Relaxed structures: Ta2TiSiC4

Films of Ta2TiSiC4 with (11-20) faces were cut to different thicknesses. Each has the bulk's composition, and bare surfaces. Indices refer to the conventional cell of the ordered crystal (P3m1). The in-plane lattice was held at the bulk's, and all atoms relaxed.

Ta2TiSiC4 (P3m1), relaxed in r2SCAN:
{"group": "P3m1", "cell": {"a": 3.29, "c": 11.044}, "sites": [["C", "1a", 0, 0, 0.0128], ["C", "1a", 0, 0, 0.4987], ["C", "1b", "1/3", "2/3", 0.2374], ["C", "1c", "2/3", "1/3", 0.7558], ["Si", "1a", 0, 0, 0.1876], ["Ta", "1b", "1/3", "2/3", 0.4345], ["Ta", "1c", "2/3", "1/3", 0.9368], ["Ti", "1a", 0, 0, 0.6884]]}

Ta2TiSiC4 (P3m1), relaxed in PBEsol:
{"group": "P3m1", "cell": {"a": 3.27, "c": 11.013}, "sites": [["C", "1a", 0, 0, 0.013], ["C", "1a", 0, 0, 0.5001], ["C", "1b", "1/3", "2/3", 0.2377], ["C", "1c", "2/3", "1/3", 0.7542], ["Si", "1a", 0, 0, 0.1885], ["Ta", "1b", "1/3", "2/3", 0.434], ["Ta", "1c", "2/3", "1/3", 0.9359], ["Ti", "1a", 0, 0, 0.6886]]}

The (11-20) surface of Ta2TiSiC4 (P3m1), 4.9 Å film, relaxed in r2SCAN:
24
Lattice="11.0438 0 0 0 5.6975 0 0 0 16.27" pbc="T T F"
C 5.529 2.784 6.402
C 10.901 2.896 6.439
C 2.588 4.755 6.5
Ta 0.636 4.736 6.623
Ta 6.332 0.997 6.659
C 8.332 1.011 6.656
Ti 3.539 3.013 6.663
Si 9.161 2.612 6.862
Si 8.937 0 8.135
C 10.852 0.186 8.135
C 2.736 1.887 8.135
Ta 0.712 2.075 8.135
Ta 6.192 3.621 8.135
C 8.387 3.824 8.135
C 5.489 5.541 8.135
Ti 3.398 5.625 8.135
Si 9.161 2.612 9.408
Ta 6.332 0.997 9.611
C 8.332 1.011 9.614
Ti 3.539 3.013 9.607
Ta 0.636 4.736 9.647
C 10.901 2.896 9.831
C 2.588 4.755 9.77
C 5.529 2.784 9.868

The (11-20) surface of Ta2TiSiC4 (P3m1), 4.9 Å film, relaxed in PBEsol:
24
Lattice="11.0133 0 0 0 5.6636 0 0 0 16.27" pbc="T T F"
C 5.507 2.752 6.398
C 10.882 2.897 6.433
C 2.603 4.745 6.51
Ta 6.3 0.96 6.646
C 8.293 0.995 6.649
Ta 0.646 4.73 6.641
Ti 3.527 3.001 6.658
Si 9.143 2.588 6.868
C 10.801 0.209 8.135
C 2.739 1.9 8.135
Ta 0.712 2.081 8.135
Ta 6.176 3.57 8.135
C 8.355 3.789 8.135
C 5.48 5.487 8.135
Ti 3.402 5.607 8.135
Si 8.888 5.65 8.135
Si 9.143 2.588 9.402
Ta 6.3 0.96 9.624
C 8.293 0.995 9.621
Ti 3.527 3.001 9.612
Ta 0.646 4.73 9.629
C 10.882 2.897 9.837
C 2.603 4.745 9.76
C 5.507 2.752 9.872

The (11-20) surface of Ta2TiSiC4 (P3m1), 6.5 Å film, relaxed in r2SCAN:
32
Lattice="11.0438 0 0 0 5.6975 0 0 0 17.905" pbc="T T F"
C 5.559 2.791 6.402
Ta 6.289 0.968 6.489
C 10.895 2.866 6.482
C 2.676 4.746 6.495
Ti 3.515 2.971 6.61
Ta 0.688 4.68 6.632
C 8.239 1.117 6.816
Si 9.163 2.678 6.912
C 10.824 0.145 8.048
C 2.728 1.849 8.05
C 5.567 5.6 8.036
Ta 6.208 3.658 8.101
C 8.376 3.848 8.124
Ti 3.447 5.63 8.119
Si 8.939 0.016 8.155
Ta 0.716 2.018 8.18
Ta 0.716 4.867 9.725
Ta 6.208 0.81 9.804
C 8.376 0.999 9.781
Ti 3.447 2.781 9.786
Si 8.939 2.864 9.75
C 5.567 2.751 9.869
C 10.824 2.994 9.857
C 2.728 4.697 9.855
Si 9.163 5.526 10.993
C 8.239 3.965 11.089
Ti 3.515 0.123 11.295
Ta 0.688 1.831 11.273
C 10.895 0.017 11.423
C 2.676 1.898 11.41
Ta 6.289 3.817 11.416
C 5.559 5.64 11.503

The (11-20) surface of Ta2TiSiC4 (P3m1), 6.5 Å film, relaxed in PBEsol:
32
Lattice="11.0133 0 0 0 5.6636 0 0 0 17.905" pbc="T T F"
C 5.528 2.775 6.398
Ta 6.251 0.947 6.494
C 10.893 2.867 6.486
C 2.69 4.719 6.496
Ti 3.499 2.935 6.604
Ta 0.702 4.682 6.649
C 8.202 1.109 6.81
Si 9.159 2.652 6.935
C 2.734 1.833 8.049
C 5.541 5.555 8.047
C 10.781 0.168 8.05
Ta 6.191 3.62 8.102
C 8.343 3.822 8.125
Ti 3.436 5.591 8.125
Si 8.896 0.012 8.161
Ta 0.725 2.022 8.195
Si 8.896 2.844 9.744
Ta 0.725 4.853 9.71
Ta 6.191 0.788 9.803
C 8.343 0.99 9.78
Ti 3.436 2.759 9.78
C 5.541 2.724 9.858
C 10.781 2.999 9.855
C 2.734 4.664 9.856
Si 9.159 5.484 10.97
C 8.202 3.94 11.095
Ti 3.499 0.103 11.301
Ta 0.702 1.851 11.256
C 10.893 0.035 11.419
C 2.69 1.887 11.409
Ta 6.251 3.779 11.411
C 5.528 5.606 11.507

The (11-20) surface of Ta2TiSiC4 (P3m1), 8.2 Å film, relaxed in r2SCAN:
40
Lattice="11.0438 0 0 0 5.6975 0 0 0 19.54" pbc="T T F"
C 5.576 2.81 6.358
C 10.846 2.865 6.435
Ta 6.302 0.983 6.508
C 2.639 4.757 6.453
Ti 3.535 3.003 6.608
Ta 0.662 4.676 6.628
C 8.257 1.071 6.831
Si 9.141 2.649 6.947
C 10.878 0.119 8.118
C 2.747 1.895 8.079
Ta 0.711 2.02 8.083
Ta 6.207 3.692 8.052
Ti 3.421 5.65 8.07
C 5.545 5.632 8.059
Si 8.968 0.004 8.197
C 8.383 3.837 8.192
Ta 6.257 0.865 9.77
C 8.405 0.929 9.77
C 5.572 2.766 9.77
Si 8.955 2.831 9.77
Ti 3.483 2.866 9.77
C 10.861 2.855 9.77
Ta 0.704 4.751 9.77
C 2.699 4.762 9.77
Si 8.968 0.004 11.343
C 8.383 3.837 11.348
C 10.878 0.119 11.422
C 2.747 1.895 11.461
Ta 0.711 2.02 11.457
Ta 6.207 3.692 11.488
Ti 3.421 5.65 11.47
C 5.545 5.632 11.481
Si 9.141 2.649 12.593
C 8.257 1.071 12.709
Ti 3.535 3.003 12.932
Ta 0.662 4.676 12.912
Ta 6.302 0.983 13.032
C 10.846 2.865 13.105
C 2.639 4.757 13.087
C 5.576 2.81 13.182

The (11-20) surface of Ta2TiSiC4 (P3m1), 8.2 Å film, relaxed in PBEsol:
40
Lattice="11.0133 0 0 0 5.6636 0 0 0 19.54" pbc="T T F"
C 5.555 2.804 6.359
Ta 6.263 0.97 6.512
C 10.852 2.844 6.458
C 2.638 4.73 6.472
Ti 3.528 2.972 6.61
Ta 0.668 4.667 6.631
C 8.223 1.058 6.828
Si 9.137 2.62 6.978
C 10.846 0.119 8.123
C 2.76 1.893 8.077
Ta 0.723 2.005 8.118
Ta 6.193 3.669 8.062
Ti 3.414 5.625 8.086
C 5.516 5.599 8.065
C 8.35 3.811 8.194
Si 8.929 5.66 8.203
Ta 6.23 0.853 9.77
C 8.369 0.922 9.77
Ti 3.466 2.845 9.77
C 5.54 2.752 9.77
Si 8.908 2.809 9.77
C 10.806 2.859 9.77
Ta 0.706 4.735 9.77
C 2.704 4.734 9.77
C 8.35 3.811 11.346
Si 8.929 5.66 11.337
C 10.846 0.119 11.417
Ta 0.723 2.005 11.422
C 2.76 1.893 11.463
Ta 6.193 3.669 11.478
Ti 3.414 5.625 11.454
C 5.516 5.599 11.475
Si 9.137 2.62 12.562
C 8.223 1.058 12.712
Ti 3.528 2.972 12.93
Ta 0.668 4.667 12.909
Ta 6.263 0.97 13.028
C 10.852 2.844 13.082
C 2.638 4.73 13.068
C 5.555 2.804 13.181
